Relaxed structures: Ta3MnGa2C2

In Ta3MnGa2C2, one Ta atom in 12 (site 2 of 3) was replaced by Zr, Nb or Mo. All runs used one cell of 32 atoms, in which the atoms and the lattice relaxed.

Ta3MnGa2C2 (P3m1), spin-polarized, relaxed in r2SCAN:
{"group": "P3m1", "cell": {"a": 3.094, "c": 13.199}, "sites": [["C", "1a", 0, 0, 0.4257], ["C", "1a", 0, 0, 0.9134], ["Ga", "1b", "1/3", "2/3", 0.6833], ["Ga", "1c", "2/3", "1/3", 0.1677], ["Mn", "1c", "2/3", "1/3", 0.832], ["Ta", "1b", "1/3", "2/3", 0.0028], ["Ta", "1b", "1/3", "2/3", 0.3318], ["Ta", "1c", "2/3", "1/3", 0.5195]]}

Ta3MnGa2C2 (P3m1), spin-polarized, relaxed in HSE06:
{"group": "P3m1", "cell": {"a": 3.105, "c": 13.328}, "sites": [["C", "1a", 0, 0, 0.4246], ["C", "1a", 0, 0, 0.919], ["Ga", "1b", "1/3", "2/3", 0.6785], ["Ga", "1c", "2/3", "1/3", 0.1692], ["Mn", "1c", "2/3", "1/3", 0.8312], ["Ta", "1b", "1/3", "2/3", 0.0047], ["Ta", "1b", "1/3", "2/3", 0.3328], ["Ta", "1c", "2/3", "1/3", 0.5163]]}

Zr substituting for Ta (site 2 of 3) in Ta3MnGa2C2 (P3m1), 1 in 12, spin-polarized, relaxed in r2SCAN:
{"group": "P3m1", "cell": {"a": 6.221, "c": 13.218}, "sites": [["C", "1b", "1/3", "2/3", 0.4264], ["C", "1b", "1/3", "2/3", 0.9126], ["C", "3d", 0.3317, 0.1659, 0.9136], ["C", "3d", 0.337, 0.1685, 0.4281], ["Ga", "1a", 0, 0, 0.6834], ["Ga", "1c", "2/3", "1/3", 0.1682], ["Ga", "3d", 0.0037, 0.5018, 0.6837], ["Ga", "3d", 0.1745, 0.349, 0.1655], ["Mn", "1c", "2/3", "1/3", 0.8305], ["Mn", "3d", 0.1656, 0.3313, 0.8321], ["Ta", "1a", 0, 0, 0.0047], ["Ta", "1c", "2/3", "1/3", 0.5227], ["Ta", "3d", 0.1664, 0.3329, 0.52], ["Ta", "3d", 0.5003, 0.0006, 0.0003], ["Ta", "3d", 0.5009, 0.0019, 0.3336], ["Zr", "1a", 0, 0, 0.3257]]}

Zr substituting for Ta (site 2 of 3) in Ta3MnGa2C2 (P3m1), 1 in 12, spin-polarized, relaxed in PBEsol:
{"group": "P3m1", "cell": {"a": 6.144, "c": 13.039}, "sites": [["C", "1b", "1/3", "2/3", 0.4281], ["C", "1b", "1/3", "2/3", 0.8989], ["C", "3d", 0.3319, 0.166, 0.8995], ["C", "3d", 0.3367, 0.1683, 0.4296], ["Ga", "1a", 0, 0, 0.6904], ["Ga", "1c", "2/3", "1/3", 0.1664], ["Ga", "3d", 0.0018, 0.5009, 0.6908], ["Ga", "3d", 0.1729, 0.3459, 0.1637], ["Mn", "1c", "2/3", "1/3", 0.8386], ["Mn", "3d", 0.1661, 0.3321, 0.8395], ["Ta", "1a", 0, 0, 0.0009], ["Ta", "1c", "2/3", "1/3", 0.5251], ["Ta", "3d", 0.1664, 0.3328, 0.5226], ["Ta", "3d", 0.5002, 0.0004, 0.9972], ["Ta", "3d", 0.5007, 0.0015, 0.3338], ["Zr", "1a", 0, 0, 0.3264]]}

Zr substituting for Ta (site 2 of 3) in Ta3MnGa2C2 (P3m1), 1 in 12, spin-polarized, relaxed in HSE06:
{"group": "P3m1", "cell": {"a": 6.234, "c": 13.355}, "sites": [["C", "1b", "1/3", "2/3", 0.425], ["C", "1b", "1/3", "2/3", 0.9183], ["C", "3d", 0.332, 0.166, 0.919], ["C", "3d", 0.3366, 0.1683, 0.4267], ["Ga", "1a", 0, 0, 0.6791], ["Ga", "1c", "2/3", "1/3", 0.1695], ["Ga", "3d", 0.0034, 0.5017, 0.6793], ["Ga", "3d", 0.1738, 0.3476, 0.167], ["Mn", "1c", "2/3", "1/3", 0.8305], ["Mn", "3d", 0.1659, 0.3319, 0.8315], ["Ta", "1a", 0, 0, 0.006], ["Ta", "1c", "2/3", "1/3", 0.5195], ["Ta", "3d", 0.1665, 0.3329, 0.517], ["Ta", "3d", 0.5002, 0.0004, 0.0023], ["Ta", "3d", 0.501, 0.0019, 0.3341], ["Zr", "1a", 0, 0, 0.3269]]}

Nb substituting for Ta (site 2 of 3) in Ta3MnGa2C2 (P3m1), 1 in 12, spin-polarized, relaxed in r2SCAN:
{"group": "P3m1", "cell": {"a": 6.194, "c": 13.198}, "sites": [["C", "1b", "1/3", "2/3", 0.4258], ["C", "1b", "1/3", "2/3", 0.9133], ["C", "3d", 0.333, 0.1665, 0.9134], ["C", "3d", 0.3352, 0.1676, 0.4262], ["Ga", "1a", 0, 0, 0.6832], ["Ga", "1c", "2/3", "1/3", 0.1677], ["Ga", "3d", 0.0011, 0.5005, 0.6833], ["Ga", "3d", 0.1678, 0.3356, 0.1676], ["Mn", "1c", "2/3", "1/3", 0.8317], ["Mn", "3d", 0.1665, 0.3331, 0.832], ["Nb", "1a", 0, 0, 0.3307], ["Ta", "1a", 0, 0, 0.0031], ["Ta", "1c", "2/3", "1/3", 0.5204], ["Ta", "3d", 0.1665, 0.3329, 0.5192], ["Ta", "3d", 0.5001, 0.0001, 0.0024], ["Ta", "3d", 0.5002, 0.0003, 0.3323]]}

Nb substituting for Ta (site 2 of 3) in Ta3MnGa2C2 (P3m1), 1 in 12, spin-polarized, relaxed in PBEsol:
{"group": "P3m1", "cell": {"a": 6.127, "c": 13.004}, "sites": [["C", "1b", "1/3", "2/3", 0.4274], ["C", "1b", "1/3", "2/3", 0.8996], ["C", "3d", 0.3332, 0.1666, 0.8997], ["C", "3d", 0.3347, 0.1674, 0.4277], ["Ga", "1a", 0, 0, 0.6901], ["Ga", "1c", "2/3", "1/3", 0.166], ["Ga", "3d", 0.0011, 0.5005, 0.6901], ["Ga", "3d", 0.1675, 0.3349, 0.166], ["Mn", "1c", "2/3", "1/3", 0.8391], ["Mn", "3d", 0.1665, 0.3331, 0.8396], ["Nb", "1a", 0, 0, 0.3313], ["Ta", "1a", 0, 0, 0.9996], ["Ta", "1c", "2/3", "1/3", 0.5228], ["Ta", "3d", 0.1665, 0.3329, 0.5218], ["Ta", "3d", 0.5, 0.0001, 0.9992], ["Ta", "3d", 0.5001, 0.0002, 0.3325]]}

Nb substituting for Ta (site 2 of 3) in Ta3MnGa2C2 (P3m1), 1 in 12, spin-polarized, relaxed in HSE06:
{"group": "P3m1", "cell": {"a": 6.211, "c": 13.332}, "sites": [["C", "1b", "1/3", "2/3", 0.4246], ["C", "1b", "1/3", "2/3", 0.919], ["C", "3d", 0.3332, 0.1666, 0.9191], ["C", "3d", 0.335, 0.1675, 0.4249], ["Ga", "1a", 0, 0, 0.6783], ["Ga", "1c", "2/3", "1/3", 0.1692], ["Ga", "3d", 0.001, 0.5005, 0.6784], ["Ga", "3d", 0.1673, 0.3346, 0.1693], ["Mn", "1c", "2/3", "1/3", 0.8308], ["Mn", "3d", 0.1666, 0.3331, 0.8314], ["Nb", "1a", 0, 0, 0.3321], ["Ta", "1a", 0, 0, 0.0049], ["Ta", "1c", "2/3", "1/3", 0.517], ["Ta", "3d", 0.1665, 0.3329, 0.5159], ["Ta", "3d", 0.5, 0.0001, 0.0044], ["Ta", "3d", 0.5001, 0.0002, 0.3331]]}

Mo substituting for Ta (site 2 of 3) in Ta3MnGa2C2 (P3m1), 1 in 12, spin-polarized, relaxed in r2SCAN:
{"group": "P3m1", "cell": {"a": 6.19, "c": 13.145}, "sites": [["C", "1b", "1/3", "2/3", 0.4251], ["C", "1b", "1/3", "2/3", 0.9142], ["C", "3d", 0.3347, 0.1673, 0.9134], ["C", "3d", 0.3367, 0.1683, 0.4248], ["Ga", "1a", 0, 0, 0.683], ["Ga", "1c", "2/3", "1/3", 0.1681], ["Ga", "3d", 0.0015, 0.5007, 0.6828], ["Ga", "3d", 0.1614, 0.3228, 0.1693], ["Mn", "1c", "2/3", "1/3", 0.8321], ["Mn", "3d", 0.1675, 0.3351, 0.832], ["Mo", "1a", 0, 0, 0.3345], ["Ta", "1a", 0, 0, 0.0009], ["Ta", "1c", "2/3", "1/3", 0.5196], ["Ta", "3d", 0.0001, 0.5, 0.0043], ["Ta", "3d", 0.0002, 0.5001, 0.3316], ["Ta", "3d", 0.1662, 0.3324, 0.5177]]}

Mo substituting for Ta (site 2 of 3) in Ta3MnGa2C2 (P3m1), 1 in 12, spin-polarized, relaxed in PBEsol:
{"group": "P3m1", "cell": {"a": 6.117, "c": 12.976}, "sites": [["C", "1b", "1/3", "2/3", 0.4269], ["C", "1b", "1/3", "2/3", 0.9005], ["C", "3d", 0.3344, 0.1672, 0.9], ["C", "3d", 0.3352, 0.1676, 0.4264], ["Ga", "1a", 0, 0, 0.6897], ["Ga", "1c", "2/3", "1/3", 0.1661], ["Ga", "3d", 0.0011, 0.5005, 0.6895], ["Ga", "3d", 0.1626, 0.3253, 0.1676], ["Mn", "1c", "2/3", "1/3", 0.8393], ["Mn", "3d", 0.1672, 0.3343, 0.8392], ["Mo", "1a", 0, 0, 0.3344], ["Ta", "1a", 0, 0, 0.9981], ["Ta", "1c", "2/3", "1/3", 0.522], ["Ta", "3d", 0, 0.5, 0.0007], ["Ta", "3d", 0.0004, 0.5002, 0.332], ["Ta", "3d", 0.1664, 0.3327, 0.5207]]}

Mo substituting for Ta (site 2 of 3) in Ta3MnGa2C2 (P3m1), 1 in 12, spin-polarized, relaxed in HSE06:
{"group": "P3m1", "cell": {"a": 6.213, "c": 13.266}, "sites": [["C", "1b", "1/3", "2/3", 0.4237], ["C", "1b", "1/3", "2/3", 0.9204], ["C", "3d", 0.3349, 0.1674, 0.9194], ["C", "3d", 0.337, 0.1685, 0.4235], ["Ga", "1a", 0, 0, 0.6778], ["Ga", "1c", "2/3", "1/3", 0.1698], ["Ga", "3d", 0.0018, 0.5009, 0.6777], ["Ga", "3d", 0.1606, 0.3212, 0.171], ["Mn", "1c", "2/3", "1/3", 0.8312], ["Mn", "3d", 0.1674, 0.3348, 0.8314], ["Mo", "1a", 0, 0, 0.3362], ["Ta", "1a", 0, 0, 0.0029], ["Ta", "1c", "2/3", "1/3", 0.5162], ["Ta", "3d", 0.0001, 0.5, 0.0065], ["Ta", "3d", 0.0003, 0.5001, 0.3322], ["Ta", "3d", 0.1663, 0.3326, 0.5141]]}
